Orthorhombic InBNAs from first principles

InBNAs was built from AlBNAs (Pm; itself made from BN by substitution) by replacing Al by In.

Method
VASP relaxed the cell in r2SCAN+D3(BJ), with PBE PAW potentials (B, N, As, In_d), a 520 eV cutoff, Gaussian smearing of 0.02 eV. That geometry also served for the hybrid HSE06+D3(BJ) (VASP).

Computing times, on virtual CPUs of a shared Intel Xeon server
Method | k-points | One run
r2SCAN+D3(BJ) (VASP) | 8×9×8 | 1.7 min on 1 CPU
r2SCAN+rVV10 (VASP) | 8×9×8 | 2.5 min on 1 CPU
sX-LDA (VASP) | 4×5×4 | 6.3 min on 2 CPUs
HSE06+D3(BJ) (VASP) | 4×5×4 | 3.6 min on 2 CPUs
RPA@r2SCAN (VASP) | n/a | 71 min on 8 CPUs
One run is the wall time to compute the 4-atom cell from scratch, at fixed geometry with those k-points, plus any analysis of its bands, orbitals and charges, which differs between methods. The RPA's time for a cell covers about twenty starts of its program, on the primitive cell and several k-meshes, which count as one run.

A mobility here is the drift mobility that phonons alone allow, with no impurities, defects or alloy disorder; a Hall mobility can be 0.6 to 2 times that. It is from the Boltzmann equation at the r2SCAN+D3(BJ) geometry, with bands fitted to a separate HSE06 run and spin–orbit coupling added. The phonons and couplings are PBEsol's, as the program for them takes no meta-GGA. The phonons are adjusted to match the speeds of sound and zone-centre vibrations of r2SCAN+D3(BJ) (VASP), and PBEsol's permittivity is lowered by a rule tuned to measured ones. In tests with r2SCAN the mobility was 0.7 to 1.2 times the highest measured one for the purest crystals (Si, Ge, GaAs and InP). Across 33 crystals this ratio was typically 1.3, as it was with PBEsol, and between 0.8 and 5 in four cases out of five. A change of under about 10% can be numerical.

Structure
The crystal is orthorhombic (Amm2). Its primitive cell in JSON:
{"lattice_angstrom": [[4.2256, 0.0, -0.0795], [0.0, 3.4757, 0.0], [-2.0138, 0.0, 5.2994]], "species": ["B", "N", "In", "As"], "fractional": [[0.9335, 0.0, 0.0359], [0.0624, 0.0, 0.2937], [0.1747, 0.5, 0.5182], [0.8241, 0.5, 0.817]]}

Stability
At 0 K, r2SCAN+D3(BJ) finds no imaginary vibration at the zone centre, though the machine-learned potential PET-OMat-S+D3(BJ) finds a vibration that is very soft or unstable. The RPA's numerical error is about 5 meV per atom in a crystal with a clear gap and 15 in one without, or at times three times that, so it doesn't resolve smaller differences. In RPA@r2SCAN (VASP), at the r2SCAN+D3(BJ) geometry, this crystal's formation energy from the elements is −0.107 eV/atom.

Properties
Method | Band gap (eV) | Formation energy (eV/atom) | Volume per atom (Å³) | Electron mobility at 300 K (mean over directions), in cm²/(V s)
r2SCAN+D3(BJ) | 1.28 | −0.196 | 19.32 | 243
HSE06+D3(BJ) | 1.89 | n/a | n/a | n/a

In r2SCAN+D3(BJ) the gap is direct; the valence edge is mainly As p and N p; the conduction edge is mainly In s and As s. OptB88-vdW in the program VASP disagrees on the band gap, giving 0.71 eV. Rev-vdW-DF2 in the program Quantum ESPRESSO disagrees on the band gap, giving 0.75 eV.